Relaxed structures: PtNiGeSi

A uniaxial stress strained PtNiGeSi along [100]. Positive strain is tensile. Indices refer to the conventional cell of the ordered crystal (P21). The atoms and the rest of the lattice relaxed, so that the only stress is the imposed one.

PtNiGeSi (P21), relaxed in LDA (SIESTA):
{"group": "P2_1", "cell": {"a": 4.871, "b": 4.549, "c": 4.987, "beta": 100.19}, "sites": [["Ge", "2a", 0.3461, 0.6478, 0.9569], ["Ni", "2a", 0.1285, 0.1428, 0.9315], ["Pt", "2a", 0.3063, 0.8588, 0.4599], ["Si", "2a", 0.1506, 0.3506, 0.4]]}

PtNiGeSi (P21), -0.75% uniaxial strain along [100], relaxed in PBE (VASP):
{"group": "P2_1", "cell": {"a": 4.909, "b": 4.612, "c": 5.172, "beta": 99.96}, "sites": [["Ge", "2a", 0.3474, 0.6506, 0.9537], ["Ni", "2a", 0.1256, 0.1406, 0.9372], ["Pt", "2a", 0.304, 0.8577, 0.4628], ["Si", "2a", 0.1513, 0.3511, 0.3959]]}

PtNiGeSi (P21), -0.75% uniaxial strain along [100], relaxed in LDA (SIESTA):
{"group": "P2_1", "cell": {"a": 4.835, "b": 4.562, "c": 5.007, "beta": 100.09}, "sites": [["Ge", "2a", 0.347, 0.6488, 0.9546], ["Ni", "2a", 0.1275, 0.1433, 0.9325], ["Pt", "2a", 0.3061, 0.8579, 0.4583], ["Si", "2a", 0.151, 0.35, 0.3982]]}

PtNiGeSi (P21), -1.5% uniaxial strain along [100], relaxed in PBE (VASP):
{"group": "P2_1", "cell": {"a": 4.872, "b": 4.623, "c": 5.201, "beta": 100.06}, "sites": [["Ge", "2a", 0.3483, 0.6521, 0.9517], ["Ni", "2a", 0.1241, 0.1412, 0.9385], ["Pt", "2a", 0.304, 0.8565, 0.4608], ["Si", "2a", 0.1514, 0.3502, 0.3943]]}

PtNiGeSi (P21), -1.5% uniaxial strain along [100], relaxed in LDA (SIESTA):
{"group": "P2_1", "cell": {"a": 4.798, "b": 4.572, "c": 5.03, "beta": 100.0}, "sites": [["Ge", "2a", 0.3479, 0.6494, 0.9524], ["Ni", "2a", 0.1265, 0.1436, 0.9337], ["Pt", "2a", 0.3063, 0.8574, 0.4565], ["Si", "2a", 0.151, 0.3496, 0.3964]]}

PtNiGeSi (P21), -2.25% uniaxial strain along [100], relaxed in PBE (VASP):
{"group": "P2_1", "cell": {"a": 4.835, "b": 4.627, "c": 5.241, "beta": 100.13}, "sites": [["Ge", "2a", 0.3492, 0.6527, 0.9477], ["Ni", "2a", 0.1223, 0.1417, 0.9405], ["Pt", "2a", 0.3042, 0.8556, 0.4587], ["Si", "2a", 0.1509, 0.35, 0.3921]]}

PtNiGeSi (P21), -2.25% uniaxial strain along [100], relaxed in LDA (SIESTA):
{"group": "P2_1", "cell": {"a": 4.762, "b": 4.581, "c": 5.058, "beta": 99.95}, "sites": [["Ge", "2a", 0.3487, 0.6504, 0.9494], ["Ni", "2a", 0.1253, 0.1445, 0.9351], ["Pt", "2a", 0.3065, 0.8563, 0.4545], ["Si", "2a", 0.1507, 0.3489, 0.3945]]}

PtNiGeSi (P21), -2.25% uniaxial strain along [100], other dimensions held, relaxed in PBE (VASP):
{"group": "P2_1", "cell": {"a": 4.835, "b": 4.601, "c": 5.144, "beta": 99.73}, "sites": [["Ge", "2a", 0.3484, 0.6499, 0.9504], ["Ni", "2a", 0.1258, 0.1425, 0.9364], ["Pt", "2a", 0.306, 0.8572, 0.4589], ["Si", "2a", 0.1508, 0.3504, 0.395]]}

PtNiGeSi (P21), -2.25% uniaxial strain along [100], other dimensions held, relaxed in LDA (SIESTA):
{"group": "P2_1", "cell": {"a": 4.762, "b": 4.549, "c": 4.983, "beta": 99.96}, "sites": [["Ge", "2a", 0.3478, 0.6477, 0.9511], ["Ni", "2a", 0.128, 0.145, 0.9325], ["Pt", "2a", 0.308, 0.8577, 0.4549], ["Si", "2a", 0.15, 0.3497, 0.3972]]}
